Relaxed structures: MgZnTe2

Films of MgZnTe2 with (110) faces were cut to different thicknesses. Each has the bulk's composition, and bare surfaces. The in-plane lattice was held at the bulk's, and all atoms relaxed.

MgZnTe2 (I-42d), relaxed in HSE06:
{"group": "I-42d", "cell": {"a": 6.324, "c": 12.542}, "sites": [["Mg", "4a", 0, 0, 0], ["Te", "8d", 0.2333, 0.75, 0.625], ["Zn", "4b", 0, 0, 0.5]]}

MgZnTe2 (I-42d), relaxed in r2SCAN+rVV10:
{"group": "I-42d", "cell": {"a": 6.286, "c": 12.432}, "sites": [["Mg", "4a", 0, 0, 0], ["Te", "8d", 0.2314, 0.75, 0.625], ["Zn", "4b", 0, 0, 0.5]]}

The (110) surface of MgZnTe2 (I-42d), 6.7 Å film, relaxed in HSE06:
12
Lattice="7.7021 -0.0174 0 -2.4934 7.2873 0 0 0 17.6225" pbc="T T F"
Te 3.876 2.657 6.362
Te -1.166 6.459 6.488
Zn 3.654 0.178 7.046
Mg 6.287 3.761 7.016
Te 2.834 6.302 8.699
Mg 2.803 3.492 8.811
Zn -2.279 7.134 8.811
Te 0.153 2.56 8.923
Mg 3.669 0.107 10.607
Zn 6.215 3.753 10.576
Te -1.282 6.297 11.135
Te 3.939 2.745 11.26

The (110) surface of MgZnTe2 (I-42d), 6.7 Å film, relaxed in PBEsol:
12
Lattice="7.6254 0.0002 0 -2.4521 7.2204 0 0 0 17.6225" pbc="T T F"
Te 3.841 2.649 6.348
Te -1.134 6.441 6.5
Zn 3.624 0.207 7.075
Mg 6.231 3.767 7.071
Te 2.848 6.253 8.664
Mg 2.805 3.454 8.811
Zn -2.226 7.058 8.811
Te 0.168 2.513 8.958
Zn 6.143 3.723 10.548
Mg 3.61 0.109 10.551
Te -1.29 6.223 11.122
Te 3.9 2.731 11.274

The (110) surface of MgZnTe2 (I-42d), 6.7 Å film, relaxed in r2SCAN:
12
Lattice="7.6801 -0.0109 0 -2.4802 7.2686 0 0 0 17.6225" pbc="T T F"
Te 3.869 2.651 6.358
Te -1.152 6.455 6.495
Mg 6.276 3.76 7.024
Zn 3.639 0.192 7.064
Te 2.838 6.294 8.686
Mg 2.8 3.486 8.811
Zn -2.262 7.113 8.811
Te 0.153 2.546 8.936
Mg 3.658 0.106 10.599
Zn 6.188 3.75 10.559
Te -1.282 6.273 11.128
Te 3.934 2.742 11.265

The (110) surface of MgZnTe2 (I-42d), 6.7 Å film, relaxed in r2SCAN+rVV10:
12
Lattice="7.6417 -0.007 0 -2.4641 7.2335 0 0 0 17.6225" pbc="T T F"
Te 3.845 2.645 6.354
Te -1.149 6.43 6.493
Mg 6.253 3.743 7.017
Zn 3.622 0.195 7.068
Te 2.83 6.265 8.686
Mg 2.794 3.467 8.811
Zn -2.242 7.074 8.811
Te 0.155 2.532 8.936
Mg 3.644 0.102 10.605
Zn 6.158 3.735 10.555
Te -1.281 6.246 11.129
Te 3.909 2.735 11.268

The (110) surface of MgZnTe2 (I-42d), 11.1 Å film, relaxed in HSE06:
20
Lattice="7.7021 -0.0174 0 -2.4934 7.2873 0 0 0 22.0638" pbc="T T F"
Te 3.83 2.681 6.324
Te -1.198 6.488 6.459
Zn 3.591 0.23 7.106
Mg 6.192 3.821 7.069
Mg 2.714 3.552 8.71
Te 2.775 6.353 8.731
Zn -2.368 7.205 8.715
Te 0.098 2.596 8.896
Zn -1.158 3.58 11.032
Te -1.194 6.262 10.964
Mg 1.45 7.213 11.032
Te 3.993 2.734 11.099
Te 0.178 2.707 13.167
Zn 2.723 3.543 13.349
Te 2.69 6.234 13.333
Mg -2.38 7.21 13.354
Zn 3.541 0.161 14.958
Mg 6.187 3.813 14.995
Te 3.777 2.665 15.604
Te -1.196 6.434 15.739

The (110) surface of MgZnTe2 (I-42d), 11.1 Å film, relaxed in PBEsol:
20
Lattice="7.6254 0.0002 0 -2.4521 7.2204 0 0 0 22.0638" pbc="T T F"
Te 3.784 2.665 6.326
Te -1.168 6.466 6.485
Mg 6.12 3.825 7.13
Zn 3.554 0.255 7.158
Mg 2.701 3.514 8.725
Te 2.781 6.307 8.732
Zn -2.319 7.13 8.732
Te 0.101 2.55 8.931
Te -1.173 6.189 10.948
Zn -1.132 3.543 11.032
Mg 1.459 7.15 11.032
Te 3.974 2.73 11.116
Te 0.204 2.694 13.132
Zn 2.715 3.513 13.332
Te 2.682 6.169 13.332
Mg -2.324 7.143 13.339
Zn 3.488 0.163 14.906
Mg 6.106 3.806 14.934
Te 3.714 2.637 15.578
Te -1.172 6.39 15.738

The (110) surface of MgZnTe2 (I-42d), 11.1 Å film, relaxed in r2SCAN:
20
Lattice="7.6801 -0.0109 0 -2.4802 7.2686 0 0 0 22.0638" pbc="T T F"
Te 3.82 2.673 6.323
Te -1.186 6.483 6.472
Zn 3.574 0.244 7.126
Mg 6.179 3.818 7.076
Mg 2.71 3.546 8.714
Te 2.777 6.346 8.725
Zn -2.352 7.183 8.722
Te 0.098 2.581 8.908
Zn -1.15 3.57 11.032
Te -1.188 6.24 10.959
Mg 1.454 7.196 11.032
Te 3.989 2.736 11.105
Te 0.188 2.706 13.156
Zn 2.722 3.535 13.342
Te 2.684 6.216 13.339
Mg -2.366 7.191 13.35
Zn 3.518 0.166 14.938
Mg 6.171 3.808 14.987
Te 3.76 2.656 15.592
Te -1.183 6.42 15.74

The (110) surface of MgZnTe2 (I-42d), 11.1 Å film, relaxed in r2SCAN+rVV10:
20
Lattice="7.6417 -0.007 0 -2.4641 7.2335 0 0 0 22.0638" pbc="T T F"
Te 3.796 2.666 6.326
Te -1.183 6.458 6.477
Zn 3.554 0.246 7.138
Mg 6.153 3.801 7.08
Mg 2.701 3.528 8.718
Te 2.767 6.318 8.733
Zn -2.335 7.144 8.731
Te 0.1 2.566 8.918
Zn -1.141 3.552 11.032
Te -1.18 6.209 10.959
Mg 1.451 7.163 11.032
Te 3.972 2.727 11.105
Te 0.192 2.693 13.146
Zn 2.715 3.519 13.333
Te 2.674 6.188 13.331
Mg -2.347 7.154 13.345
Zn 3.499 0.169 14.926
Mg 6.146 3.791 14.984
Te 3.735 2.65 15.587
Te -1.179 6.395 15.738

The (110) surface of MgZnTe2 (I-42d), 15.5 Å film, relaxed in HSE06:
28
Lattice="7.7021 -0.0174 0 -2.4934 7.2873 0 0 0 26.5052" pbc="T T F"
Te 3.812 2.697 6.307
Te -1.221 6.504 6.431
Zn 3.563 0.247 7.093
Mg 6.168 3.84 7.069
Mg 2.685 3.573 8.683
Te 2.746 6.373 8.724
Zn -2.401 7.229 8.676
Te 0.072 2.615 8.903
Te -1.212 6.276 10.915
Mg 1.417 7.233 11.033
Te 3.976 2.747 11.064
Zn -1.183 3.603 11.052
Te 0.142 2.74 13.188
Zn 2.679 3.581 13.253
Te 2.66 6.254 13.317
Mg -2.42 7.235 13.253
Te 3.886 2.621 15.441
Mg -1.184 3.602 15.472
Zn 1.417 7.231 15.454
Te -1.124 6.399 15.59
Te 2.755 6.361 17.603
Te 0.057 2.62 17.781
Mg 2.689 3.579 17.822
Zn -2.409 7.219 17.829
Mg 3.556 0.194 19.436
Zn 6.12 3.816 19.412
Te -1.342 6.335 20.074
Te 3.881 2.794 20.198

The (110) surface of MgZnTe2 (I-42d), 15.5 Å film, relaxed in PBEsol:
28
Lattice="7.6254 0.0002 0 -2.4521 7.2204 0 0 0 26.5052" pbc="T T F"
Te 3.767 2.681 6.324
Te -1.194 6.479 6.471
Zn 3.524 0.272 7.157
Mg 6.096 3.845 7.152
Mg 2.669 3.534 8.712
Te 2.748 6.326 8.736
Zn -2.356 7.153 8.706
Te 0.074 2.568 8.961
Te -1.194 6.201 10.912
Mg 1.42 7.171 11.04
Te 3.955 2.743 11.095
Zn -1.16 3.564 11.072
Te 0.16 2.728 13.18
Zn 2.664 3.555 13.253
Te 2.642 6.191 13.325
Mg -2.374 7.165 13.253
Te 3.848 2.594 15.411
Zn 1.426 7.172 15.433
Mg -1.16 3.569 15.465
Te -1.083 6.357 15.594
Te 2.766 6.325 17.544
Te 0.067 2.584 17.77
Mg 2.686 3.557 17.793
Zn -2.357 7.151 17.799
Zn 6.049 3.797 19.349
Mg 3.493 0.212 19.353
Te -1.346 6.268 20.035
Te 3.846 2.791 20.181

The (110) surface of MgZnTe2 (I-42d), 15.5 Å film, relaxed in r2SCAN:
28
Lattice="7.6801 -0.0109 0 -2.4802 7.2686 0 0 0 26.5052" pbc="T T F"
Te 3.802 2.689 6.311
Te -1.21 6.499 6.447
Zn 3.546 0.261 7.116
Mg 6.155 3.838 7.08
Mg 2.68 3.566 8.692
Te 2.747 6.366 8.72
Zn -2.386 7.207 8.687
Te 0.072 2.6 8.918
Te -1.207 6.253 10.914
Mg 1.42 7.216 11.034
Te 3.972 2.749 11.076
Zn -1.176 3.592 11.055
Te 0.149 2.74 13.182
Zn 2.675 3.575 13.253
Te 2.653 6.236 13.323
Mg -2.407 7.216 13.253
Te 3.874 2.613 15.429
Mg -1.177 3.593 15.471
Zn 1.421 7.216 15.45
Te -1.109 6.389 15.592
Te 2.761 6.353 17.587
Te 0.055 2.61 17.785
Mg 2.686 3.573 17.813
Zn -2.391 7.199 17.818
Mg 3.545 0.195 19.425
Zn 6.093 3.816 19.389
Te -1.343 6.313 20.058
Te 3.876 2.793 20.194

The (110) surface of MgZnTe2 (I-42d), 15.5 Å film, relaxed in r2SCAN+rVV10:
28
Lattice="7.6417 -0.007 0 -2.4641 7.2335 0 0 0 26.5052" pbc="T T F"
Te 3.779 2.683 6.322
Te -1.207 6.474 6.46
Zn 3.526 0.263 7.137
Mg 6.131 3.822 7.094
Mg 2.672 3.548 8.705
Te 2.737 6.338 8.738
Zn -2.368 7.169 8.703
Te 0.074 2.585 8.938
Te -1.198 6.222 10.92
Mg 1.416 7.183 11.043
Te 3.954 2.739 11.084
Zn -1.167 3.574 11.064
Te 0.151 2.728 13.181
Zn 2.664 3.559 13.253
Te 2.643 6.206 13.324
Mg -2.39 7.181 13.253
Te 3.855 2.602 15.421
Zn 1.418 7.183 15.441
Mg -1.169 3.575 15.462
Te -1.099 6.36 15.585
Te 2.754 6.325 17.567
Te 0.056 2.597 17.767
Mg 2.677 3.555 17.8
Zn -2.372 7.164 17.803
Mg 3.53 0.192 19.411
Zn 6.062 3.803 19.368
Te -1.341 6.287 20.045
Te 3.852 2.786 20.183

The (110) surface of MgZnTe2 (I-42d), 20.0 Å film, relaxed in HSE06:
36
Lattice="7.7021 -0.0174 0 -2.4934 7.2873 0 0 0 30.9465" pbc="T T F"
Te 3.798 2.704 6.288
Te -1.235 6.512 6.416
Zn 3.549 0.257 7.083
Mg 6.153 3.849 7.055
Mg 2.668 3.583 8.66
Te 2.731 6.383 8.716
Zn -2.416 7.239 8.659
Te 0.057 2.625 8.889
Te -1.224 6.285 10.897
Te 3.961 2.757 11.039
Zn -1.197 3.612 11.04
Mg 1.405 7.242 11.03
Te 0.124 2.753 13.179
Zn 2.659 3.596 13.218
Mg -2.438 7.247 13.226
Te 2.644 6.266 13.321
Te 3.881 2.626 15.394
Mg -1.204 3.613 15.473
Zn 1.406 7.244 15.473
Te -1.128 6.403 15.553
Te 2.73 6.386 17.625
Mg 2.66 3.595 17.72
Zn -2.439 7.248 17.729
Te 0.038 2.632 17.767
Zn -1.201 3.607 19.906
Te -1.225 6.285 19.907
Mg 1.408 7.246 19.916
Te 3.961 2.755 20.049
Te 0.137 2.737 22.057
Te 2.647 6.266 22.231
Zn 2.675 3.577 22.287
Mg -2.424 7.243 22.286
Zn 3.503 0.192 23.864
Mg 6.147 3.841 23.891
Te 3.743 2.692 24.53
Te -1.228 6.456 24.658

The (110) surface of MgZnTe2 (I-42d), 20.0 Å film, relaxed in PBEsol:
36
Lattice="7.6254 0.0002 0 -2.4521 7.2204 0 0 0 30.9465" pbc="T T F"
Te 3.754 2.688 6.319
Te -1.207 6.489 6.471
Zn 3.51 0.282 7.164
Mg 6.079 3.855 7.153
Mg 2.651 3.545 8.702
Te 2.732 6.338 8.747
Zn -2.37 7.163 8.705
Te 0.058 2.578 8.961
Te -1.206 6.21 10.908
Te 3.938 2.752 11.082
Zn -1.176 3.573 11.073
Mg 1.409 7.179 11.058
Te 0.14 2.739 13.183
Zn 2.641 3.568 13.231
Mg -2.394 7.176 13.24
Te 2.625 6.202 13.352
Te 3.84 2.597 15.376
Mg -1.184 3.58 15.473
Zn 1.411 7.184 15.473
Te -1.09 6.359 15.571
Te 2.731 6.351 17.594
Mg 2.648 3.569 17.706
Zn -2.395 7.182 17.716
Te 0.038 2.597 17.764
Zn -1.175 3.575 19.873
Te -1.205 6.217 19.864
Mg 1.415 7.188 19.888
Te 3.944 2.755 20.038
Te 0.164 2.726 21.985
Zn 2.667 3.551 22.242
Te 2.637 6.205 22.199
Mg -2.37 7.181 22.244
Zn 3.448 0.196 23.782
Mg 6.065 3.835 23.793
Te 3.68 2.667 24.475
Te -1.203 6.412 24.627

The (110) surface of MgZnTe2 (I-42d), 20.0 Å film, relaxed in r2SCAN:
36
Lattice="7.6801 -0.0109 0 -2.4802 7.2686 0 0 0 30.9465" pbc="T T F"
Te 3.788 2.696 6.296
Te -1.223 6.507 6.436
Zn 3.532 0.27 7.109
Mg 6.139 3.847 7.07
Mg 2.663 3.576 8.673
Te 2.731 6.376 8.716
Zn -2.401 7.216 8.674
Te 0.057 2.61 8.908
Te -1.219 6.262 10.9
Zn -1.191 3.601 11.046
Mg 1.408 7.225 11.036
Te 3.957 2.759 11.054
Te 0.13 2.752 13.176
Zn 2.655 3.589 13.221
Mg -2.425 7.228 13.232
Te 2.637 6.247 13.332
Te 3.868 2.617 15.386
Mg -1.197 3.604 15.473
Zn 1.409 7.228 15.473
Te -1.114 6.393 15.561
Te 2.733 6.38 17.615
Mg 2.656 3.59 17.715
Zn -2.425 7.23 17.725
Te 0.036 2.621 17.77
Zn -1.193 3.598 19.9
Te -1.22 6.264 19.892
Mg 1.412 7.23 19.911
Te 3.959 2.758 20.046
Te 0.147 2.736 22.038
Te 2.641 6.25 22.23
Zn 2.675 3.571 22.272
Mg -2.41 7.226 22.274
Zn 3.48 0.198 23.838
Mg 6.132 3.836 23.876
Te 3.725 2.683 24.511
Te -1.215 6.443 24.651

The (110) surface of MgZnTe2 (I-42d), 20.0 Å film, relaxed in r2SCAN+rVV10:
36
Lattice="7.6417 -0.007 0 -2.4641 7.2335 0 0 0 30.9465" pbc="T T F"
Te 3.766 2.69 6.315
Te -1.22 6.483 6.459
Zn 3.513 0.274 7.14
Mg 6.115 3.832 7.093
Mg 2.655 3.56 8.694
Te 2.722 6.349 8.744
Zn -2.383 7.179 8.7
Te 0.059 2.595 8.938
Te -1.21 6.231 10.916
Te 3.939 2.749 11.071
Zn -1.182 3.583 11.065
Mg 1.405 7.192 11.055
Te 0.132 2.739 13.185
Zn 2.643 3.573 13.229
Mg -2.408 7.192 13.24
Te 2.627 6.218 13.342
Te 3.849 2.606 15.384
Mg -1.19 3.587 15.473
Zn 1.406 7.195 15.473
Te -1.105 6.364 15.563
Te 2.724 6.352 17.604
Mg 2.646 3.573 17.706
Zn -2.409 7.195 17.718
Te 0.037 2.607 17.761
Zn -1.184 3.581 19.881
Te -1.212 6.233 19.876
Mg 1.408 7.197 19.891
Te 3.941 2.748 20.031
Te 0.151 2.722 22.009
Zn 2.667 3.554 22.247
Te 2.63 6.221 22.202
Mg -2.392 7.188 22.252
Zn 3.459 0.199 23.806
Mg 6.105 3.817 23.853
Te 3.699 2.676 24.488
Te -1.212 6.416 24.631
